Relaxed structures: Rb2SBr4

Shear strain was applied to Rb2SBr4 between [100] and [001]. The strain is the decrease of the right angle between them, in hundredths of a radian. Indices refer to the conventional cell of the ordered crystal (I4/mmm). Only the atoms relaxed in the strained cells.

Rb2SBr4 (I4/mmm), relaxed in PBEsol (Quantum ESPRESSO):
{"group": "I4/mmm", "cell": {"a": 7.475, "c": 9.128}, "sites": [["Br", "8h", 0.2367, 0.2367, 0], ["Rb", "4d", 0, 0.5, 0.25], ["S", "2a", 0, 0, 0]]}

Rb2SBr4 (I4/mmm), relaxed in r2SCAN (VASP):
{"group": "I4/mmm", "cell": {"a": 7.59, "c": 9.18}, "sites": [["Br", "8h", 0.2353, 0.2353, 0], ["Rb", "4d", 0, 0.5, 0.25], ["S", "2a", 0, 0, 0]]}

Rb2SBr4 (I4/mmm), relaxed in rMS-RPBEl (VASP):
{"group": "I4/mmm", "cell": {"a": 8.034, "c": 9.744}, "sites": [["Br", "8h", 0.2236, 0.2236, 0], ["Rb", "4d", 0, 0.5, 0.25], ["S", "2a", 0, 0, 0]]}

Rb2SBr4 (I4/mmm), relaxed in PBEsol+D3 (SIESTA):
{"group": "I4/mmm", "cell": {"a": 7.356, "c": 9.244}, "sites": [["Br", "8h", 0.2426, 0.2426, 0], ["Rb", "4d", 0, 0.5, 0.25], ["S", "2a", 0, 0, 0]]}

Rb2SBr4 (I4/mmm), +1.5% shear strain between [100] and [001], relaxed in HSE06 (VASP):
{"group": "C2/m", "cell": {"a": 11.957, "b": 7.678, "c": 7.678, "beta": 129.09}, "sites": [["Br", "8j", 0.0001, 0.2301, 0.77], ["Rb", "4i", 0.25, 0, 0.7495], ["S", "2a", 0, 0, 0]]}

Rb2SBr4 (I4/mmm), +1.5% shear strain between [100] and [001], relaxed in PBEsol (Quantum ESPRESSO):
{"group": "C2/m", "cell": {"a": 11.712, "b": 7.474, "c": 7.474, "beta": 128.79}, "sites": [["Br", "8j", 0.0001, 0.2368, 0.2368], ["Rb", "4i", 0.25, 0.5, 0.25], ["S", "2a", 0, 0, 0]]}

Rb2SBr4 (I4/mmm), +1.5% shear strain between [100] and [001], relaxed in r2SCAN (VASP):
{"group": "C2/m", "cell": {"a": 11.823, "b": 7.591, "c": 7.591, "beta": 129.08}, "sites": [["Br", "8j", 0, 0.2352, 0.2352], ["Rb", "4i", 0.25, 0, 0.7498], ["S", "2a", 0, 0, 0]]}

Rb2SBr4 (I4/mmm), +1.5% shear strain between [100] and [001], relaxed in rMS-RPBEl (VASP):
{"group": "C2/m", "cell": {"a": 12.536, "b": 8.034, "c": 8.034, "beta": 128.99}, "sites": [["Br", "8j", 0.0003, 0.2236, 0.2239], ["Rb", "4i", 0.25, 0.5, 0.25], ["S", "2a", 0, 0, 0]]}

Rb2SBr4 (I4/mmm), +1.5% shear strain between [100] and [001], relaxed in PBEsol+D3 (SIESTA):
{"group": "C2/m", "cell": {"a": 11.726, "b": 7.355, "c": 7.355, "beta": 127.98}, "sites": [["Br", "8j", 0.0005, 0.2426, 0.2431], ["Rb", "4i", 0.25, 0, 0.7507], ["S", "2a", 0, 0, 0]]}

Rb2SBr4 (I4/mmm), +3% shear strain between [100] and [001], relaxed in HSE06 (VASP):
{"group": "C2/m", "cell": {"a": 11.868, "b": 7.678, "c": 7.678, "beta": 128.57}, "sites": [["Br", "8j", 0.0002, 0.23, 0.2302], ["Rb", "4i", 0.25, 0, 0.7495], ["S", "2a", 0, 0, 0]]}

Rb2SBr4 (I4/mmm), +3% shear strain between [100] and [001], relaxed in PBEsol (Quantum ESPRESSO):
{"group": "C2/m", "cell": {"a": 11.625, "b": 7.474, "c": 7.475, "beta": 128.28}, "sites": [["Br", "8j", 0.0001, 0.2368, 0.2369], ["Rb", "4i", 0.25, 0, 0.75], ["S", "2a", 0, 0, 0]]}

Rb2SBr4 (I4/mmm), +3% shear strain between [100] and [001], relaxed in r2SCAN (VASP):
{"group": "C2/m", "cell": {"a": 11.736, "b": 7.591, "c": 7.591, "beta": 128.57}, "sites": [["Br", "8j", 0.0002, 0.2352, 0.2354], ["Rb", "4i", 0.25, 0.5, 0.25], ["S", "2a", 0, 0, 0]]}

Rb2SBr4 (I4/mmm), +3% shear strain between [100] and [001], relaxed in rMS-RPBEl (VASP):
{"group": "C2/m", "cell": {"a": 12.443, "b": 8.034, "c": 8.035, "beta": 128.48}, "sites": [["Br", "8j", 0.0006, 0.2236, 0.2241], ["Rb", "4i", 0.25, 0, 0.7501], ["S", "2a", 0, 0, 0]]}

Rb2SBr4 (I4/mmm), +3% shear strain between [100] and [001], relaxed in PBEsol+D3 (SIESTA):
{"group": "C2/m", "cell": {"a": 11.64, "b": 7.355, "c": 7.356, "beta": 127.45}, "sites": [["Br", "8j", 0.0008, 0.2426, 0.2434], ["Rb", "4i", 0.25, 0.5, 0.2488], ["S", "2a", 0, 0, 0]]}

Rb2SBr4 (I4/mmm), +4.5% shear strain between [100] and [001], relaxed in HSE06 (VASP):
{"group": "C2/m", "cell": {"a": 11.779, "b": 7.678, "c": 7.679, "beta": 128.06}, "sites": [["Br", "8j", 0.0002, 0.23, 0.2302], ["Rb", "4i", 0.25, 0, 0.7491], ["S", "2a", 0, 0, 0]]}

Rb2SBr4 (I4/mmm), +4.5% shear strain between [100] and [001], relaxed in PBEsol (Quantum ESPRESSO):
{"group": "C2/m", "cell": {"a": 11.539, "b": 7.474, "c": 7.476, "beta": 127.76}, "sites": [["Br", "8j", 0.0003, 0.2367, 0.237], ["Rb", "4i", 0.25, 0.5, 0.2498], ["S", "2a", 0, 0, 0]]}

Rb2SBr4 (I4/mmm), +4.5% shear strain between [100] and [001], relaxed in r2SCAN (VASP):
{"group": "C2/m", "cell": {"a": 11.648, "b": 7.591, "c": 7.592, "beta": 128.05}, "sites": [["Br", "8j", 0.0003, 0.2352, 0.2355], ["Rb", "4i", 0.25, 0.5, 0.25], ["S", "2a", 0, 0, 0]]}

Rb2SBr4 (I4/mmm), +4.5% shear strain between [100] and [001], relaxed in rMS-RPBEl (VASP):
{"group": "C2/m", "cell": {"a": 12.35, "b": 8.034, "c": 8.036, "beta": 127.96}, "sites": [["Br", "8j", 0.0009, 0.2235, 0.2244], ["Rb", "4i", 0.25, 0, 0.7501], ["S", "2a", 0, 0, 0]]}

Rb2SBr4 (I4/mmm), +4.5% shear strain between [100] and [001], relaxed in PBEsol+D3 (SIESTA):
{"group": "C2/m", "cell": {"a": 11.554, "b": 7.355, "c": 7.357, "beta": 126.92}, "sites": [["Br", "8j", 0.0013, 0.2426, 0.2438], ["Rb", "4i", 0.2499, 0.5, 0.2479], ["S", "2a", 0, 0, 0]]}
